Relaxed structures: InGaAl2N4

In InGaAl2N4, one Al atom in 8 was replaced by Mg, Si or Sn. All runs used one cell of 32 atoms, in which the atoms and the lattice relaxed.

InGaAl2N4 (I-42m), relaxed in r2SCAN+D3(BJ) (our DFT code):
{"group": "I-42m", "cell": {"a": 4.551, "c": 9.027}, "sites": [["Al", "4d", 0, 0.5, 0.25], ["Ga", "2a", 0, 0, 0], ["In", "2b", 0, 0, 0.5], ["N", "8i", 0.2322, 0.2322, 0.8621]]}

Mg substituting for Al in InGaAl2N4 (I-42m), 1 in 8, spin-polarized, relaxed in r2SCAN (our DFT code):
{"group": "I-4", "cell": {"a": 6.483, "c": 18.22}, "sites": [["Al", "2b", 0, 0, 0.5], ["Al", "2c", 0, 0.5, 0.25], ["Al", "2d", 0, 0.5, 0.75], ["Al", "4e", 0, 0, 0.2483], ["Al", "4f", 0, 0.5, 0.5001], ["Ga", "8g", 0.247, 0.7516, 0.6259], ["In", "8g", 0.2483, 0.2492, 0.6255], ["Mg", "2a", 0, 0, 0], ["N", "8g", 0.0171, 0.7527, 0.6959], ["N", "8g", 0.0175, 0.2495, 0.4436], ["N", "8g", 0.0181, 0.7484, 0.1935], ["N", "8g", 0.0188, 0.2672, 0.939]]}

Mg substituting for Al in InGaAl2N4 (I-42m), 1 in 8, spin-polarized, relaxed in PBEsol (our DFT code) (doubtful):
{"group": "I-4", "cell": {"a": 6.478, "c": 18.247}, "sites": [["Al", "2b", 0, 0, 0.5], ["Al", "2c", 0, 0.5, 0.25], ["Al", "2d", 0, 0.5, 0.75], ["Al", "4e", 0, 0, 0.2482], ["Al", "4f", 0, 0.5, 0.5003], ["Ga", "8g", 0.2469, 0.7512, 0.6259], ["In", "8g", 0.248, 0.2495, 0.6255], ["Mg", "2a", 0, 0, 0], ["N", "8g", 0.0171, 0.7529, 0.6959], ["N", "8g", 0.0175, 0.2495, 0.4435], ["N", "8g", 0.0178, 0.7483, 0.1933], ["N", "8g", 0.0188, 0.2661, 0.9388]]}

Mg substituting for Al in InGaAl2N4 (I-42m), 1 in 8, spin-polarized, relaxed in r2SCAN+D3(BJ) (our DFT code):
{"group": "I-4", "cell": {"a": 6.464, "c": 18.16}, "sites": [["Al", "2b", 0, 0, 0.5], ["Al", "2c", 0, 0.5, 0.25], ["Al", "2d", 0, 0.5, 0.75], ["Al", "4e", 0, 0, 0.2483], ["Al", "4f", 0, 0.5, 0.5], ["Ga", "8g", 0.2471, 0.7516, 0.6259], ["In", "8g", 0.2483, 0.2493, 0.6255], ["Mg", "2a", 0, 0, 0], ["N", "8g", 0.0172, 0.7526, 0.696], ["N", "8g", 0.0175, 0.2495, 0.4436], ["N", "8g", 0.0181, 0.7484, 0.1935], ["N", "8g", 0.0189, 0.267, 0.9391]]}

Mg substituting for Al in InGaAl2N4 (I-42m), 1 in 8, spin-polarized, relaxed in HSE06 (our DFT code):
{"group": "I-4", "cell": {"a": 6.475, "c": 18.214}, "sites": [["Al", "2b", 0, 0, 0.5], ["Al", "2c", 0, 0.5, 0.25], ["Al", "2d", 0, 0.5, 0.75], ["Al", "4e", 0, 0, 0.2482], ["Al", "4f", 0, 0.5, 0.0005], ["Ga", "8g", 0.2468, 0.7522, 0.6262], ["In", "8g", 0.248, 0.2482, 0.626], ["Mg", "2a", 0, 0, 0], ["N", "8g", 0.0166, 0.7527, 0.6958], ["N", "8g", 0.017, 0.2495, 0.4433], ["N", "8g", 0.0174, 0.7485, 0.1933], ["N", "8g", 0.0176, 0.2686, 0.9384]]}

Si substituting for Al in InGaAl2N4 (I-42m), 1 in 8, relaxed in r2SCAN (our DFT code):
{"group": "I-4", "cell": {"a": 6.447, "c": 18.165}, "sites": [["Al", "2b", 0, 0, 0.5], ["Al", "2c", 0, 0.5, 0.25], ["Al", "2d", 0, 0.5, 0.75], ["Al", "4e", 0, 0, 0.2509], ["Al", "4f", 0, 0.5, 0.0017], ["Ga", "8g", 0.2467, 0.749, 0.1249], ["In", "8g", 0.2493, 0.2503, 0.1251], ["N", "8g", 0.0172, 0.2355, 0.9476], ["N", "8g", 0.0175, 0.7509, 0.1944], ["N", "8g", 0.0181, 0.2503, 0.4444], ["N", "8g", 0.0194, 0.748, 0.6928], ["Si", "2a", 0, 0, 0]]}

Si substituting for Al in InGaAl2N4 (I-42m), 1 in 8, relaxed in PBEsol (our DFT code):
{"group": "I-4", "cell": {"a": 6.452, "c": 18.127}, "sites": [["Al", "2b", 0, 0, 0.5], ["Al", "2c", 0, 0.5, 0.25], ["Al", "2d", 0, 0.5, 0.75], ["Al", "4e", 0, 0, 0.2511], ["Al", "4f", 0, 0.5, 0.0016], ["Ga", "8g", 0.2466, 0.7491, 0.1249], ["In", "8g", 0.249, 0.2504, 0.1251], ["N", "8g", 0.017, 0.2356, 0.9474], ["N", "8g", 0.0174, 0.751, 0.1943], ["N", "8g", 0.018, 0.2503, 0.4442], ["N", "8g", 0.0191, 0.7478, 0.6924], ["Si", "2a", 0, 0, 0]]}

Si substituting for Al in InGaAl2N4 (I-42m), 1 in 8, relaxed in r2SCAN+D3(BJ) (our DFT code):
{"group": "I-4", "cell": {"a": 6.428, "c": 18.105}, "sites": [["Al", "2b", 0, 0, 0.5], ["Al", "2c", 0, 0.5, 0.25], ["Al", "2d", 0, 0.5, 0.75], ["Al", "4e", 0, 0, 0.2509], ["Al", "4f", 0, 0.5, 0.0017], ["Ga", "8g", 0.2467, 0.749, 0.1249], ["In", "8g", 0.2493, 0.2503, 0.1251], ["N", "8g", 0.0172, 0.2356, 0.9476], ["N", "8g", 0.0176, 0.7509, 0.1945], ["N", "8g", 0.0182, 0.2503, 0.4444], ["N", "8g", 0.0195, 0.748, 0.6928], ["Si", "2a", 0, 0, 0]]}

Sn substituting for Al in InGaAl2N4 (I-42m), 1 in 8, relaxed in r2SCAN (our DFT code):
{"group": "I-4", "cell": {"a": 6.529, "c": 18.294}, "sites": [["Al", "2b", 0, 0, 0.5], ["Al", "2c", 0, 0.5, 0.25], ["Al", "2d", 0, 0.5, 0.75], ["Al", "4e", 0, 0, 0.2477], ["Al", "4f", 0, 0.5, 0.0007], ["Ga", "8g", 0.2447, 0.2466, 0.3722], ["In", "8g", 0.2443, 0.754, 0.3725], ["N", "8g", 0.0176, 0.7482, 0.1937], ["N", "8g", 0.0181, 0.7532, 0.6967], ["N", "8g", 0.0183, 0.2696, 0.9378], ["N", "8g", 0.0188, 0.25, 0.4438], ["Sn", "2a", 0, 0, 0]]}

Sn substituting for Al in InGaAl2N4 (I-42m), 1 in 8, relaxed in PBEsol (our DFT code):
{"group": "I-4", "cell": {"a": 6.531, "c": 18.272}, "sites": [["Al", "2b", 0, 0, 0.5], ["Al", "2c", 0, 0.5, 0.25], ["Al", "2d", 0, 0.5, 0.75], ["Al", "4e", 0, 0, 0.2477], ["Al", "4f", 0, 0.5, 0.0009], ["Ga", "8g", 0.2447, 0.2467, 0.3722], ["In", "8g", 0.2442, 0.754, 0.3724], ["N", "8g", 0.0174, 0.7482, 0.1936], ["N", "8g", 0.018, 0.2692, 0.9377], ["N", "8g", 0.0181, 0.7531, 0.6965], ["N", "8g", 0.0187, 0.2499, 0.4437], ["Sn", "2a", 0, 0, 0]]}

Sn substituting for Al in InGaAl2N4 (I-42m), 1 in 8, relaxed in r2SCAN+D3(BJ) (our DFT code):
{"group": "I-4", "cell": {"a": 6.51, "c": 18.232}, "sites": [["Al", "2b", 0, 0, 0.5], ["Al", "2c", 0, 0.5, 0.25], ["Al", "2d", 0, 0.5, 0.75], ["Al", "4e", 0, 0, 0.2476], ["Al", "4f", 0, 0.5, 0.0007], ["Ga", "8g", 0.2447, 0.2465, 0.3722], ["In", "8g", 0.2443, 0.7541, 0.3724], ["N", "8g", 0.0177, 0.7481, 0.1937], ["N", "8g", 0.0182, 0.7532, 0.6967], ["N", "8g", 0.0184, 0.2697, 0.9377], ["N", "8g", 0.0189, 0.2499, 0.4439], ["Sn", "2a", 0, 0, 0]]}

Sn substituting for Al in InGaAl2N4 (I-42m), 1 in 8, relaxed in HSE06 (VASP):
{"group": "I-4", "cell": {"a": 6.506, "c": 18.282}, "sites": [["Al", "2b", 0, 0, 0.5], ["Al", "2c", 0, 0.5, 0.25], ["Al", "2d", 0, 0.5, 0.75], ["Al", "4e", 0, 0, 0.2478], ["Al", "4f", 0, 0.5, 0.0006], ["Ga", "8g", 0.245, 0.2471, 0.3722], ["In", "8g", 0.2435, 0.7541, 0.3725], ["N", "8g", 0.0165, 0.7484, 0.1936], ["N", "8g", 0.0169, 0.2667, 0.938], ["N", "8g", 0.0175, 0.7528, 0.6963], ["N", "8g", 0.0182, 0.25, 0.4437], ["Sn", "2a", 0, 0, 0]]}
